Computed properties of Ga4NP2Sb (R3m)

This crystal was built from Ga4NP2As (R3m; itself made from GaAs by substitution) by replacing As by Sb.

How was it computed?
Structure relaxed by r2SCAN in a DFT program. Relaxed separately: PBEsol and the machine-learned potential SevenNet-l3i5.

Computing times, on virtual CPUs of a shared AMD EPYC server
Method | k-points | One run
r2SCAN | 12×12×12 | 3.5 min on 1 CPU
PBEsol | 12×12×12 | 2.3 min on 1 CPU
HISS+SOC | 7×7×7 | 2.5 min on 16 CPUs
HSE06 | 11×11×11 | 77 s on 16 CPUs
SevenNet-l3i5 | n/a | under 1 s on 1 CPU
One run is the wall time to compute the 8-atom cell from scratch, at fixed geometry with those k-points, plus any analysis of its bands, orbitals and charges, which differs between methods.

The formation energy's elemental references include orthorhombic P. The density of states is a broadened average over interpolated bands, and can be 20% or more from the value at the Fermi level itself.

Where are the atoms?
The crystal is trigonal (R3m). Its primitive cell in JSON:
{"lattice_angstrom": [[-3.8113, 0.0, 0.0], [1.9056, -3.3007, 0.0], [1.9056, 1.1002, 12.6579]], "species": ["N", "P", "P", "Ga", "Ga", "Ga", "Ga", "Sb"], "fractional": [[0.3676, 0.6838, 0.0514], [0.8838, 0.9419, 0.8258], [0.3839, 0.192, 0.5759], [0.0091, 0.0045, 0.0136], [0.509, 0.2545, 0.7635], [0.0087, 0.5043, 0.513], [0.4684, 0.7342, 0.2026], [0.8694, 0.4347, 0.3041]]}

What does the calculation predict?
Property | r2SCAN | PBEsol | SevenNet-l3i5
Formation energy (eV/atom) | −0.174 | −0.106 | −0.117
Volume per atom (Å³) | 19.90 | 19.72 | 20.49
Bulk modulus (GPa) | n/a | n/a | 69
Density of states at E_F (states/eV per atom) | 0.12 | 0.16 | n/a
Highest phonon at Γ (cm⁻¹) | 616 | 603 | 449

It has no band gap in r2SCAN. It has none in HSE06 either.

What is known of its stability?
At 0 K, r2SCAN finds no imaginary vibration at the zone centre, though SevenNet-l3i5 finds it unstable, with imaginary vibration in a supercell of 32 atoms (down to 51i cm⁻¹).